Trigonal Mn2Pt2SnSb from first principles

The starting structure is that of MnPtSn (F-43m), with half of the Sn replaced by Sb in one ordered arrangement.

How was it computed?
The geometry is from PBEsol (VASP, 500 eV cutoff) under symmetry constraints. Single-point runs followed with LAK (VASP). Values from the machine-learned potential SevenNet-l3i5 follow a separate relaxation.

Computing times, on virtual CPUs of a shared server
Method | k-points | One run
PBEsol (VASP) | 9×9×9 | 2.7 min on 4 CPUs
LAK (VASP) | 9×9×9 | 9.6 min on 8 CPUs
SevenNet-l3i5 | n/a | under 1 s on 1 CPU
One run is the wall time to compute the 6-atom cell from scratch, at fixed geometry with those k-points, plus any analysis of its bands, orbitals and charges, which differs between methods.

The density of states is a broadened average over interpolated bands, and can be 20% or more from the value at the Fermi level itself. The formation energy's elemental references include antiferromagnetic fcc Mn. Bulk Mn2Pt2SnSb was computed with parallel spins. At its relaxed geometry under PBEsol, one antiparallel start ends about 145 meV per magnetic atom higher, and no other order was tried.

Where are the atoms?
Trigonal, R3m (No. 160, hexagonal axes), with a = 4.326 Å, c = 21.215 Å
Mn 3a (0, 0, 0.9982), 3a (0, 0, 0.5016)
Sn 3a (0, 0, 0.2505)
Sb 3a (0, 0, 0.7497)
Pt 3a (0, 0, 0.3760), 3a (0, 0, 0.8740)

What does the calculation predict?
Property | Method and value
Formation energy (eV/atom) | PBEsol gives −0.297, SevenNet-l3i5 gives −0.393
Bulk modulus (GPa) | SevenNet-l3i5 gives 113
Density of states within 0.4 eV of E_F (states/eV per atom) | PBEsol gives 0.40, LAK gives 0.34

What is known of its stability?
At 0 K, SevenNet-l3i5 finds no imaginary vibration in a supercell of 24 atoms.